Computed properties of Hf4Ir4Co2Ni2AlGa3 (Fmm2)

This crystal was built from Hf2Ir2CoNiAl2 (P-4m2) by replacing 75% of the Al by Ga in an ordered pattern.

Method
PBEsol: plane-wave DFT (VASP), gave the structure
MACE-MPA-0: machine-learned potential, relaxed for itself
r2SCAN: meta-GGA DFT (VASP), at the PBEsol geometry

Computing times, on virtual CPUs of a shared Intel Xeon server
Method | k-points | One run
PBEsol (VASP) | 5×5×5 | not given
r2SCAN (VASP) | 5×5×5 | not given
MACE-MPA-0 | n/a | under 1 s on 1 CPU
PBEsol+DMFT (w2dynamics) | 6×6×6 | 12 min on 16 CPUs
One run is the wall time to compute the 16-atom cell from scratch, at fixed geometry with those k-points, plus any analysis of its bands, orbitals and charges, which differs between methods. DMFT's k-points and times are for primitive cells, which can have fewer atoms, and one run covers its bands and all the iterations of its loop.

Bulk Hf4Ir4Co2Ni2AlGa3 was computed with parallel spins. At its relaxed geometry under PBEsol, one antiparallel start ends about 50 meV per magnetic atom higher, and no other order was tried.

Structure
The crystal is orthorhombic (Fmm2). Its primitive cell in extended XYZ format, in Å:
16
Lattice="-4.3537 0 -4.3531 -4.3537 0 4.3531 4.3537 6.1485 0" pbc="T T T"
Ga 0 4.615 -2.177
Ga 0 4.615 2.177
Ga -6.531 1.534 0
Al -2.177 1.533 0
Co -0.021 0.001 0
Co -4.333 0.001 0
Ni -2.177 3.072 2.147
Ni -2.177 3.072 -2.147
Hf -4.354 1.539 2.177
Hf -4.354 1.539 -2.177
Hf 2.177 4.583 0
Hf -2.177 4.638 0
Ir -2.177 0.01 2.147
Ir -2.177 0.01 -2.147
Ir -0.031 3.064 0
Ir -4.323 3.064 0

Properties
Formation energy (eV/atom): PBEsol gives −0.701, MACE-MPA-0 gives −0.686
Spin moment per atom (μB): PBEsol gives 0.14, r2SCAN gives 0.18
Volume per atom (Å³): PBEsol gives 14.57, MACE-MPA-0 gives 15.02
Bulk modulus (GPa): MACE-MPA-0 gives 198

It has no band gap in PBEsol, and the states at the Fermi level are mainly Ir d, Ni d and Co d. Dynamical mean-field theory (PBEsol+DMFT in w2dynamics; U = 7.3 eV and J = 0.88 eV on Co d; U = 8.5 eV and J = 0.93 eV on Ni d) describes the paramagnet at 600 K. Such results depend on U and J. The paramagnet is a metal whose quasiparticles are damped, so its mass enhancement is rough. It has a mass enhancement of 1.9 and unscreened d moments of up to 0.8 μB.

Stability
At 0 K, MACE-MPA-0 finds no imaginary vibration in a supercell of 64 atoms.